Relaxed structures: WMo3N4

A uniaxial stress strained WMo3N4 along [0001]. Positive strain is tensile. The atoms and the rest of the lattice relaxed, so that the only stress is the imposed one.

WMo3N4 (P-3m1), -0.75% uniaxial strain along [0001], relaxed in r2SCAN (VASP):
{"group": "P-3m1", "cell": {"a": 2.852, "c": 11.385}, "sites": [["Mo", "1a", 0, 0, 0], ["Mo", "2c", 0, 0, 0.2487], ["N", "2d", "1/3", "2/3", 0.6293], ["N", "2d", "1/3", "2/3", 0.8708], ["W", "1b", 0, 0, 0.5]]}

WMo3N4 (P-3m1), -0.75% uniaxial strain along [0001], relaxed in PBEsol (VASP):
{"group": "P-3m1", "cell": {"a": 2.838, "c": 11.282}, "sites": [["Mo", "1a", 0, 0, 0], ["Mo", "2c", 0, 0, 0.2486], ["N", "2d", "1/3", "2/3", 0.6289], ["N", "2d", "1/3", "2/3", 0.8716], ["W", "1b", 0, 0, 0.5]]}

WMo3N4 (P-3m1), -1.5% uniaxial strain along [0001], relaxed in r2SCAN (VASP):
{"group": "P-3m1", "cell": {"a": 2.857, "c": 11.299}, "sites": [["Mo", "1a", 0, 0, 0], ["Mo", "2c", 0, 0, 0.2487], ["N", "2d", "1/3", "2/3", 0.6291], ["N", "2d", "1/3", "2/3", 0.871], ["W", "1b", 0, 0, 0.5]]}

WMo3N4 (P-3m1), -1.5% uniaxial strain along [0001], relaxed in PBEsol (VASP):
{"group": "P-3m1", "cell": {"a": 2.843, "c": 11.197}, "sites": [["Mo", "1a", 0, 0, 0], ["Mo", "2c", 0, 0, 0.2486], ["N", "2d", "1/3", "2/3", 0.6287], ["N", "2d", "1/3", "2/3", 0.8718], ["W", "1b", 0, 0, 0.5]]}

WMo3N4 (P-3m1), -2.25% uniaxial strain along [0001], relaxed in r2SCAN (VASP):
{"group": "P-3m1", "cell": {"a": 2.864, "c": 11.213}, "sites": [["Mo", "1a", 0, 0, 0], ["Mo", "2c", 0, 0, 0.2487], ["N", "2d", "1/3", "2/3", 0.629], ["N", "2d", "1/3", "2/3", 0.8712], ["W", "1b", 0, 0, 0.5]]}

WMo3N4 (P-3m1), -2.25% uniaxial strain along [0001], relaxed in PBEsol (VASP):
{"group": "P-3m1", "cell": {"a": 2.85, "c": 11.111}, "sites": [["Mo", "1a", 0, 0, 0], ["Mo", "2c", 0, 0, 0.2485], ["N", "2d", "1/3", "2/3", 0.6286], ["N", "2d", "1/3", "2/3", 0.8719], ["W", "1b", 0, 0, 0.5]]}

WMo3N4 (P-3m1), -2.25% uniaxial strain along [0001], other dimensions held, relaxed in r2SCAN (VASP):
{"group": "P-3m1", "cell": {"a": 2.846, "c": 11.213}, "sites": [["Mo", "1a", 0, 0, 0], ["Mo", "2c", 0, 0, 0.2487], ["N", "2d", "1/3", "2/3", 0.6291], ["N", "2d", "1/3", "2/3", 0.8712], ["W", "1b", 0, 0, 0.5]]}

WMo3N4 (P-3m1), -2.25% uniaxial strain along [0001], other dimensions held, relaxed in PBEsol (VASP):
{"group": "P-3m1", "cell": {"a": 2.833, "c": 11.111}, "sites": [["Mo", "1a", 0, 0, 0], ["Mo", "2c", 0, 0, 0.2486], ["N", "2d", "1/3", "2/3", 0.6287], ["N", "2d", "1/3", "2/3", 0.872], ["W", "1b", 0, 0, 0.5]]}
